Relaxed structures: InTe

In InTe, one In atom in 16 (10-fold site) was replaced by Ga, Cd or Sb. All runs used one cell of 32 atoms, in which the atoms and the lattice relaxed.

Ga substituting for In (10-fold site) in InTe (I4/mcm), 1 in 16, relaxed in PBEsol (VASP):
{"group": "I422", "cell": {"a": 11.707, "c": 14.141}, "sites": [["Ga", "2a", 0, 0, 0], ["In", "2b", 0, 0, 0.5], ["In", "4c", 0, 0.5, 0], ["In", "4d", 0, 0.5, 0.25], ["In", "4e", 0, 0, 0.2496], ["In", "8g", 0.2497, 0.2497, 0], ["In", "8j", 0.2496, 0.2504, 0.25], ["Te", "16k", 0.0606, 0.2467, 0.124], ["Te", "16k", 0.0613, 0.2501, 0.6246]]}

Cd substituting for In (10-fold site) in InTe (I4/mcm), 1 in 16, relaxed in PBEsol (VASP):
{"group": "I422", "cell": {"a": 11.68, "c": 14.157}, "sites": [["Cd", "2a", 0, 0, 0], ["In", "2b", 0, 0, 0.5], ["In", "4c", 0, 0.5, 0], ["In", "4d", 0, 0.5, 0.25], ["In", "4e", 0, 0, 0.2409], ["In", "8g", 0.2492, 0.2492, 0], ["In", "8j", 0.2472, 0.2528, 0.25], ["Te", "16k", 0.0586, 0.2487, 0.1238], ["Te", "16k", 0.0625, 0.2495, 0.6256]]}

Sb substituting for In (10-fold site) in InTe (I4/mcm), 1 in 16, relaxed in PBEsol (VASP):
{"group": "I422", "cell": {"a": 11.544, "c": 14.366}, "sites": [["In", "2b", 0, 0, 0.5], ["In", "4c", 0, 0.5, 0], ["In", "4d", 0, 0.5, 0.25], ["In", "4e", 0, 0, 0.2596], ["In", "8g", 0.2452, 0.2452, 0.5], ["In", "8j", 0.2479, 0.2521, 0.25], ["Sb", "2a", 0, 0, 0], ["Te", "16k", 0.0567, 0.2524, 0.6262], ["Te", "16k", 0.0584, 0.2387, 0.1189]]}
